Relaxed structures: Pb4Cd2SnTe7

In Pb4Cd2SnTe7, every Cd atom was replaced by Zn or Hg. Each began in the structure of Pb4Cd2SnTe7, and the atoms and the lattice relaxed within its symmetry.

Pb4Cd2SnTe7 (R3m), relaxed in r2SCAN:
{"group": "R3m", "cell": {"a": 4.513, "c": 77.307}, "sites": [["Cd", "3a", 0, 0, 0.5013], ["Cd", "3a", 0, 0, 0.9276], ["Pb", "3a", 0, 0, 0.0715], ["Pb", "3a", 0, 0, 0.2145], ["Pb", "3a", 0, 0, 0.6409], ["Pb", "3a", 0, 0, 0.788], ["Sn", "3a", 0, 0, 0.3561], ["Te", "3a", 0, 0, 0.1467], ["Te", "3a", 0, 0, 0.2823], ["Te", "3a", 0, 0, 0.4298], ["Te", "3a", 0, 0, 0.5731], ["Te", "3a", 0, 0, 0.713], ["Te", "3a", 0, 0, 0.8559], ["Te", "3a", 0, 0, 0.9993]]}

Pb4Zn2SnTe7 (R3m), unstable to distortion according to a learned potential, relaxed in r2SCAN:
{"group": "R3m", "cell": {"a": 4.416, "c": 82.646}, "sites": [["Pb", "3a", 0, 0, 0.2133], ["Pb", "3a", 0, 0, 0.3619], ["Pb", "3a", 0, 0, 0.7876], ["Pb", "3a", 0, 0, 0.9306], ["Sn", "3a", 0, 0, 0.6455], ["Te", "3a", 0, 0, 0.1415], ["Te", "3a", 0, 0, 0.2845], ["Te", "3a", 0, 0, 0.4222], ["Te", "3a", 0, 0, 0.5671], ["Te", "3a", 0, 0, 0.7157], ["Te", "3a", 0, 0, 0.848], ["Te", "3a", 0, 0, 0.9982], ["Zn", "3a", 0, 0, 0.079], ["Zn", "3a", 0, 0, 0.5048]]}

Pb4Hg2SnTe7 (R3m), unstable to distortion according to a learned potential, relaxed in r2SCAN:
{"group": "R3m", "cell": {"a": 4.528, "c": 76.958}, "sites": [["Hg", "3a", 0, 0, 0.0725], ["Hg", "3a", 0, 0, 0.4984], ["Pb", "3a", 0, 0, 0.2118], ["Pb", "3a", 0, 0, 0.3593], ["Pb", "3a", 0, 0, 0.7855], ["Pb", "3a", 0, 0, 0.9284], ["Sn", "3a", 0, 0, 0.6439], ["Te", "3a", 0, 0, 0.0006], ["Te", "3a", 0, 0, 0.1436], ["Te", "3a", 0, 0, 0.2871], ["Te", "3a", 0, 0, 0.4275], ["Te", "3a", 0, 0, 0.5704], ["Te", "3a", 0, 0, 0.7172], ["Te", "3a", 0, 0, 0.8538]]}

Pb4Zn2SnTe7 (R3m), held on the lattice of Pb4Cd2SnTe7, relaxed in PBEsol:
{"group": "R3m", "cell": {"a": 4.456, "c": 76.002}, "sites": [["Pb", "3a", 0, 0, 0.211], ["Pb", "3a", 0, 0, 0.3618], ["Pb", "3a", 0, 0, 0.7864], ["Pb", "3a", 0, 0, 0.9288], ["Sn", "3a", 0, 0, 0.6452], ["Te", "3a", 0, 0, 0.0007], ["Te", "3a", 0, 0, 0.1435], ["Te", "3a", 0, 0, 0.2859], ["Te", "3a", 0, 0, 0.4246], ["Te", "3a", 0, 0, 0.5679], ["Te", "3a", 0, 0, 0.7189], ["Te", "3a", 0, 0, 0.8491], ["Zn", "3a", 0, 0, 0.076], ["Zn", "3a", 0, 0, 0.5003]]}

Pb4Zn2SnTe7 (R3m), held on the lattice of Pb4Cd2SnTe7, relaxed in r2SCAN:
{"group": "R3m", "cell": {"a": 4.513, "c": 77.266}, "sites": [["Pb", "3a", 0, 0, 0.0702], ["Pb", "3a", 0, 0, 0.2129], ["Pb", "3a", 0, 0, 0.6382], ["Pb", "3a", 0, 0, 0.7877], ["Sn", "3a", 0, 0, 0.3546], ["Te", "3a", 0, 0, 0.0009], ["Te", "3a", 0, 0, 0.1515], ["Te", "3a", 0, 0, 0.2832], ["Te", "3a", 0, 0, 0.4328], ["Te", "3a", 0, 0, 0.5767], ["Te", "3a", 0, 0, 0.7151], ["Te", "3a", 0, 0, 0.8579], ["Zn", "3a", 0, 0, 0.4966], ["Zn", "3a", 0, 0, 0.9217]]}
